Relaxed structures: Cs6Li6Fe6AsS11

A second As atom was put on S sites at different distances from the first, in As-doped CsLiFeS2. All runs used one cell of 30 atoms, in which the atoms and the lattice relaxed.

Cs6Li6Fe6AsS11 (P1), spin-polarized, relaxed in r2SCAN:
30
Lattice="-5.6376 -0.0075 5.8828 2.8166 -7.1269 5.8893 2.8093 7.1031 5.8648" pbc="T T T"
S 0.042 1.259 1.585
Fe -1.407 0.002 2.931
S 0.038 -1.257 4.285
Li 1.4 -0.077 5.943
Li -4.217 -0.001 5.869
Li -1.398 0.002 5.86
Cs 0.005 -3.594 7.341
Cs 2.798 3.544 7.337
S -2.806 -1.347 7.397
S -0.01 5.833 7.423
S 2.805 -1.337 7.493
S -0.031 1.235 7.468
Fe -4.155 -0.044 8.789
Fe -1.49 -0.034 8.803
Fe 1.4 -0.017 8.833
Fe 4.215 -0.016 8.832
S 0.005 -5.841 10.197
S -0.047 -1.281 10.174
S 2.808 1.268 10.206
As -2.84 1.372 10.168
S -2.819 5.835 10.189
Cs -2.823 -3.57 10.309
Cs 2.782 -3.537 10.324
Cs 0.018 3.576 10.281
Li -1.428 -0.095 11.811
Li 1.385 -0.008 11.753
Li 4.229 -0.021 11.76
Cs -0.005 -3.55 13.175
S -0.024 1.25 13.325
Fe 1.399 -0.02 14.695

Cs6Li6Fe6AsS11 (P1), spin-polarized, relaxed in PBEsol:
30
Lattice="-5.5778 -0.0205 5.7661 2.7851 -6.9069 5.7869 2.7852 6.8661 5.7378" pbc="T T T"
S 0.026 1.253 1.582
Fe -1.392 -0.01 2.866
S 0.026 -1.229 4.196
Li -1.39 0.034 5.745
Li 1.377 -0.104 5.838
Li -4.187 0.019 5.751
Cs 0.01 -3.505 7.205
Cs 2.772 3.402 7.188
S -2.784 -1.25 7.337
S -0.011 1.228 7.346
S -0.009 5.595 7.275
S 2.781 -1.336 7.361
Fe -4.179 -0.074 8.591
Fe -1.403 -0.071 8.597
Fe 1.386 -0.032 8.656
Fe 4.18 -0.041 8.668
As -2.796 1.207 9.875
S -0.007 -5.643 9.99
S -0.05 -1.247 9.962
S 2.791 1.236 9.991
S -2.777 5.576 9.97
Cs -2.797 -3.452 10.116
Cs 2.75 -3.449 10.122
Cs 0.036 3.442 10.076
Li 4.183 -0.052 11.532
Li 1.386 -0.013 11.525
Li -1.392 -0.115 11.605
Cs -0.003 -3.451 12.905
S -0.022 1.216 13.083
Fe 1.384 -0.056 14.407

Cs3Li3Fe3AsS5 (P-1), close pair, spin-polarized, relaxed in r2SCAN:
{"group": "P-1", "cell": {"a": 8.182, "b": 9.602, "c": 9.718, "alpha": 94.75, "beta": 104.03, "gamma": 103.37}, "sites": [["As", "2i", 0.0759, 0.8318, 0.0179], ["Cs", "2i", 0.0877, 0.1639, 0.6638], ["Cs", "2i", 0.2546, 0.5047, 0.999], ["Cs", "2i", 0.4207, 0.831, 0.3379], ["Fe", "2i", 0.1653, 0.083, 0.0834], ["Fe", "2i", "1/6", 0.5825, 0.5818], ["Fe", "2i", 0.4988, 0.7484, 0.7473], ["Li", "2i", 0.002, 0.7516, 0.7414], ["Li", "2i", 0.3325, 0.4177, 0.4146], ["Li", "2i", 0.3379, 0.9209, 0.9082], ["S", "2i", 0.0753, 0.5111, 0.3326], ["S", "2i", 0.2549, 0.1541, 0.3303], ["S", "2i", 0.2568, 0.8353, 0.649], ["S", "2i", 0.4092, 0.1782, 0.004], ["S", "2i", 0.4114, 0.4968, 0.6765]]}

Cs3Li3Fe3AsS5 (P-1), close pair, spin-polarized, relaxed in PBEsol:
{"group": "P-1", "cell": {"a": 8.039, "b": 9.375, "c": 9.464, "alpha": 94.34, "beta": 103.56, "gamma": 103.04}, "sites": [["As", "2i", 0.0716, 0.8369, 0.021], ["Cs", "2i", 0.0882, 0.1645, 0.6617], ["Cs", "2i", 0.2544, 0.5055, 0.0001], ["Cs", "2i", 0.4211, 0.8307, 0.3385], ["Fe", "2i", 0.1662, 0.5824, 0.582], ["Fe", "2i", 0.1712, 0.0857, 0.086], ["Fe", "2i", 0.4984, 0.7482, 0.7479], ["Li", "2i", 0.0021, 0.2496, 0.2597], ["Li", "2i", 0.334, 0.419, 0.4139], ["Li", "2i", 0.3395, 0.9229, 0.908], ["S", "2i", 0.0753, 0.5146, 0.3307], ["S", "2i", 0.2557, 0.8356, 0.6484], ["S", "2i", 0.2578, 0.1507, 0.3286], ["S", "2i", 0.4064, 0.1812, 0.0046], ["S", "2i", 0.4093, 0.4953, 0.679]]}

Cs3Li3Fe3AsS5 (P1), middle pair, spin-polarized, relaxed in r2SCAN:
30
Lattice="-5.6183 -0.0292 5.8977 2.804 -7.1975 5.9272 2.813 7.1496 5.8665" pbc="T T T"
S 0.029 1.245 1.587
Fe -1.404 -0.016 2.94
S 0.035 -1.283 4.287
Cs -0.031 3.567 4.484
Li -4.216 -0.024 5.883
Li -1.386 -0.04 5.882
Li 1.396 -0.035 5.883
Cs -0.031 -3.683 7.393
S -2.801 -1.372 7.417
Cs 2.809 3.55 7.357
S -0.005 5.86 7.432
As 2.802 -1.457 7.544
S 0.013 1.188 7.515
Fe -4.144 -0.062 8.809
Fe -1.471 -0.06 8.818
Fe 1.47 -0.017 8.874
Fe 4.143 -0.015 8.883
As -2.803 1.379 10.148
S -0.014 -1.265 10.177
S 0.003 -5.937 10.26
Cs -2.81 -3.627 10.335
S 2.8 1.295 10.275
Cs 0.03 3.606 10.298
Li 4.215 -0.054 11.809
Li -1.397 -0.042 11.808
Li 1.384 -0.036 11.809
Cs 0.03 -3.645 13.208
S -0.037 1.205 13.404
Fe 1.403 -0.061 14.752
S -0.031 -1.322 16.103

Cs3Li3Fe3AsS5 (P1), middle pair, spin-polarized, relaxed in PBEsol:
30
Lattice="-5.5787 -0.0214 5.7769 2.7821 -6.9381 5.7954 2.7765 6.8883 5.7386" pbc="T T T"
S 0.019 1.25 1.578
Fe -1.397 -0.005 2.877
S 0.033 -1.231 4.187
Cs -0.047 3.424 4.397
Li -4.192 0.007 5.762
Li -1.399 -0.013 5.763
Li 1.337 -0.019 5.777
Cs -0.04 -3.55 7.233
Cs 2.772 3.401 7.207
S -2.791 -1.291 7.325
S -0.011 5.615 7.29
As 2.784 -1.36 7.412
S 0.003 1.179 7.394
Fe -4.164 -0.052 8.605
Fe -1.432 -0.053 8.624
Fe 1.411 -0.019 8.688
Fe 4.145 -0.019 8.706
S -0.024 -1.252 9.917
As -2.804 1.292 9.9
S -0.008 -5.685 10.021
S 2.771 1.218 9.985
Cs -2.793 -3.473 10.104
Cs 0.019 3.479 10.078
Li -1.358 -0.052 11.531
Li 1.379 -0.059 11.548
Li 4.173 -0.078 11.55
Cs 0.027 -3.494 12.914
S -0.054 1.159 13.124
Fe 1.377 -0.066 14.434
S -0.039 -1.321 15.733

Cs3Li3Fe3AsS5 (P1), far pair, spin-polarized, relaxed in r2SCAN:
30
Lattice="-5.6149 -0.0216 5.9114 2.8057 -7.2006 5.9348 2.7978 7.1476 5.8766" pbc="T T T"
S 0.013 1.225 1.624
Fe -1.473 -0.025 2.929
S -0.007 -1.255 4.286
Li -1.406 -0.087 5.942
Li -4.208 -0.085 5.965
Li 1.38 -0.085 5.962
Cs 0.004 -3.613 7.344
Cs 2.796 3.533 7.377
S 0.005 5.82 7.396
S -2.809 -1.405 7.489
S 2.793 -1.346 7.52
S -0.042 1.211 7.51
Fe -4.145 -0.064 8.854
Fe -1.482 -0.062 8.859
Fe 1.396 -0.032 8.873
Fe 4.2 -0.031 8.866
As -0.013 -5.819 10.231
S -0.041 -1.288 10.227
S 2.803 1.257 10.246
As -2.819 1.353 10.223
Cs 0.018 3.592 10.314
Cs -2.841 -3.581 10.374
Cs 2.8 -3.549 10.353
Li 1.39 -0.026 11.798
Li 4.224 -0.036 11.798
Li -1.409 -0.118 11.88
Cs -0.012 -3.613 13.267
S 0.018 1.203 13.414
Fe 1.465 -0.087 14.733
S 0.036 -1.304 16.123
